Relaxed structures: MnAl12

In MnAl12, one Mn atom in 4 was replaced by V or Cr. All runs used one cell of 52 atoms, in which the atoms and the lattice relaxed.

V substituting for Mn in MnAl12 (Im-3), 1 in 4, relaxed in r2SCAN:
{"group": "Fm-3", "cell": {"a": 14.884}, "sites": [["Al", "48h", 0, 0.1524, 0.4076], ["Al", "48h", 0, 0.1527, 0.0937], ["Al", "96i", 0.0989, 0.1573, 0.2502], ["Mn", "4b", 0, 0, 0.5], ["Mn", "8c", 0.25, 0.25, 0.25], ["V", "4a", 0, 0, 0]]}

V substituting for Mn in MnAl12 (Im-3), 1 in 4, relaxed in PBEsol:
{"group": "Fm-3", "cell": {"a": 14.893}, "sites": [["Al", "48h", 0, 0.1529, 0.4079], ["Al", "48h", 0, 0.1531, 0.0931], ["Al", "96i", 0.0984, 0.1577, 0.2502], ["Mn", "4b", 0, 0, 0.5], ["Mn", "8c", 0.25, 0.25, 0.25], ["V", "4a", 0, 0, 0]]}

V substituting for Mn in MnAl12 (Im-3), 1 in 4, relaxed in r2SCAN+rVV10:
{"group": "Fm-3", "cell": {"a": 14.864}, "sites": [["Al", "48h", 0, 0.1526, 0.4078], ["Al", "48h", 0, 0.1528, 0.0935], ["Al", "96i", 0.0987, 0.1575, 0.2502], ["Mn", "4b", 0, 0, 0.5], ["Mn", "8c", 0.25, 0.25, 0.25], ["V", "4a", 0, 0, 0]]}

Cr substituting for Mn in MnAl12 (Im-3), 1 in 4, relaxed in r2SCAN:
{"group": "Fm-3", "cell": {"a": 14.851}, "sites": [["Al", "48h", 0, 0.1521, 0.0931], ["Al", "48h", 0, 0.1523, 0.4074], ["Al", "96i", 0.0984, 0.1572, 0.2501], ["Cr", "4a", 0, 0, 0], ["Mn", "4b", 0, 0, 0.5], ["Mn", "8c", 0.25, 0.25, 0.25]]}

Cr substituting for Mn in MnAl12 (Im-3), 1 in 4, relaxed in PBEsol:
{"group": "Fm-3", "cell": {"a": 14.863}, "sites": [["Al", "48h", 0, 0.1524, 0.0928], ["Al", "48h", 0, 0.1526, 0.4076], ["Al", "96i", 0.098, 0.1575, 0.2501], ["Cr", "4a", 0, 0, 0], ["Mn", "4b", 0, 0, 0.5], ["Mn", "8c", 0.25, 0.25, 0.25]]}

Cr substituting for Mn in MnAl12 (Im-3), 1 in 4, relaxed in r2SCAN+rVV10:
{"group": "Fm-3", "cell": {"a": 14.831}, "sites": [["Al", "48h", 0, 0.1522, 0.093], ["Al", "48h", 0, 0.1524, 0.4075], ["Al", "96i", 0.0982, 0.1574, 0.2501], ["Cr", "4a", 0, 0, 0], ["Mn", "4b", 0, 0, 0.5], ["Mn", "8c", 0.25, 0.25, 0.25]]}
